Relaxed structures: CuInO2

Films of CuInO2 with (10-10) faces were cut to different thicknesses. Each has the bulk's composition, and bare surfaces. The in-plane lattice was held at the bulk's, and all atoms relaxed.

The (10-10) surface of CuInO2 (R-3m), 3.8 Å film, relaxed in PBEsol (Quantum ESPRESSO):
16
Lattice="3.2981 0 0 0 17.2708 0 0 0 15.8546" pbc="T T F"
O 1.649 13.643 6.131
In 1.649 2.472 6.487
O 0 3.762 7.08
Cu 1.649 12.079 7.05
In 0 14.636 7.081
Cu 0 5.477 7.676
O 1.649 15.831 7.675
O 1.649 10.398 7.814
O 0 12.63 8.04
Cu 1.649 0.28 8.178
O 0 7.196 8.18
O 1.649 1.995 8.775
In 1.649 8.391 8.773
Cu 0 10.949 8.804
In 0 3.285 9.367
O 0 9.385 9.723

The (10-10) surface of CuInO2 (R-3m), 4.8 Å film, relaxed in PBEsol (Quantum ESPRESSO):
20
Lattice="3.2981 0 0 0 17.2708 0 0 0 16.8061" pbc="T T F"
O 1.649 13.378 6.197
O 1.649 9.907 6.723
Cu 1.649 11.615 6.704
In 1.649 2.627 6.859
In 0 14.322 7.066
O 0 7.388 7.71
O 0 3.832 7.751
O 1.649 15.562 7.812
Cu 0 5.666 8.055
Cu 1.649 0 8.403
In 1.649 8.635 8.403
Cu 0 11.605 8.751
O 1.649 1.709 8.994
O 0 9.883 9.096
O 0 13.439 9.055
In 0 2.949 9.74
In 1.649 14.643 9.947
Cu 1.649 5.655 10.102
O 1.649 7.364 10.083
O 1.649 3.893 10.609
